Relaxed structures: YNi2Ga

In YNi2Ga, every Ga atom was replaced by Zn, Ge or In. Each began in the structure of YNi2Ga, and the atoms and the lattice relaxed within its symmetry.

YNi2Ga (R-3m), relaxed in BLYP (VASP):
{"group": "R-3m", "cell": {"a": 4.208, "c": 13.771}, "sites": [["Ga", "3b", 0, 0, 0.5], ["Ni", "6c", 0, 0, 0.2027], ["Y", "3a", 0, 0, 0]]}

YNi2Ga (R-3m), relaxed in r2SCAN-L (VASP):
{"group": "R-3m", "cell": {"a": 4.118, "c": 13.514}, "sites": [["Ga", "3b", 0, 0, 0.5], ["Ni", "6c", 0, 0, 0.2017], ["Y", "3a", 0, 0, 0]]}

YNi2Ga (R-3m), relaxed in TPSS (VASP):
{"group": "R-3m", "cell": {"a": 4.11, "c": 13.396}, "sites": [["Ga", "3b", 0, 0, 0.5], ["Ni", "6c", 0, 0, 0.2028], ["Y", "3a", 0, 0, 0]]}

YNi2Ga (R-3m), relaxed in HSE06 (our DFT code):
{"group": "R-3m", "cell": {"a": 4.142, "c": 13.305}, "sites": [["Ga", "3b", 0, 0, 0.5], ["Ni", "6c", 0, 0, 0.2024], ["Y", "3a", 0, 0, 0]]}

YNi2Zn (R-3m), relaxed in PBEsol (our DFT code):
{"group": "R-3m", "cell": {"a": 4.084, "c": 13.303}, "sites": [["Ni", "6c", 0, 0, 0.2013], ["Y", "3a", 0, 0, 0], ["Zn", "3b", 0, 0, 0.5]]}

YNi2Zn (R-3m), relaxed in BLYP (VASP):
{"group": "R-3m", "cell": {"a": 4.217, "c": 13.655}, "sites": [["Ni", "6c", 0, 0, 0.2026], ["Y", "3a", 0, 0, 0], ["Zn", "3b", 0, 0, 0.5]]}

YNi2Zn (R-3m), relaxed in r2SCAN-L (VASP):
{"group": "R-3m", "cell": {"a": 4.123, "c": 13.462}, "sites": [["Ni", "6c", 0, 0, 0.2016], ["Y", "3a", 0, 0, 0], ["Zn", "3b", 0, 0, 0.5]]}

YNi2Zn (R-3m), relaxed in TPSS (VASP):
{"group": "R-3m", "cell": {"a": 4.098, "c": 13.286}, "sites": [["Ni", "6c", 0, 0, 0.2031], ["Y", "3a", 0, 0, 0], ["Zn", "3b", 0, 0, 0.5]]}

YNi2Zn (R-3m), relaxed in HSE06 (our DFT code):
{"group": "R-3m", "cell": {"a": 4.149, "c": 13.241}, "sites": [["Ni", "6c", 0, 0, 0.2029], ["Y", "3a", 0, 0, 0], ["Zn", "3b", 0, 0, 0.5]]}

YNi2Ge (R-3m), relaxed in PBEsol (our DFT code):
{"group": "R-3m", "cell": {"a": 4.034, "c": 13.726}, "sites": [["Ge", "3b", 0, 0, 0.5], ["Ni", "6c", 0, 0, 0.201], ["Y", "3a", 0, 0, 0]]}

YNi2Ge (R-3m), relaxed in BLYP (VASP):
{"group": "R-3m", "cell": {"a": 4.153, "c": 14.14}, "sites": [["Ge", "3b", 0, 0, 0.5], ["Ni", "6c", 0, 0, 0.202], ["Y", "3a", 0, 0, 0]]}

YNi2Ge (R-3m), relaxed in r2SCAN-L (VASP):
{"group": "R-3m", "cell": {"a": 4.065, "c": 13.893}, "sites": [["Ge", "3b", 0, 0, 0.5], ["Ni", "6c", 0, 0, 0.2009], ["Y", "3a", 0, 0, 0]]}

YNi2Ge (R-3m), relaxed in TPSS (VASP):
{"group": "R-3m", "cell": {"a": 4.065, "c": 13.729}, "sites": [["Ge", "3b", 0, 0, 0.5], ["Ni", "6c", 0, 0, 0.2014], ["Y", "3a", 0, 0, 0]]}

YNi2Ge (R-3m), relaxed in HSE06 (our DFT code):
{"group": "R-3m", "cell": {"a": 4.078, "c": 13.628}, "sites": [["Ge", "3b", 0, 0, 0.5], ["Ni", "6c", 0, 0, 0.2007], ["Y", "3a", 0, 0, 0]]}

YNi2In (R-3m), relaxed in PBEsol (our DFT code):
{"group": "R-3m", "cell": {"a": 4.376, "c": 12.541}, "sites": [["In", "3b", 0, 0, 0.5], ["Ni", "6c", 0, 0, 0.2132], ["Y", "3a", 0, 0, 0]]}

YNi2In (R-3m), relaxed in BLYP (VASP):
{"group": "R-3m", "cell": {"a": 4.505, "c": 13.112}, "sites": [["In", "3b", 0, 0, 0.5], ["Ni", "6c", 0, 0, 0.2106], ["Y", "3a", 0, 0, 0]]}

YNi2In (R-3m), relaxed in r2SCAN-L (VASP):
{"group": "R-3m", "cell": {"a": 4.413, "c": 12.835}, "sites": [["In", "3b", 0, 0, 0.5], ["Ni", "6c", 0, 0, 0.2109], ["Y", "3a", 0, 0, 0]]}

YNi2In (R-3m), relaxed in HSE06 (our DFT code):
{"group": "R-3m", "cell": {"a": 4.419, "c": 12.663}, "sites": [["In", "3b", 0, 0, 0.5], ["Ni", "6c", 0, 0, 0.2117], ["Y", "3a", 0, 0, 0]]}
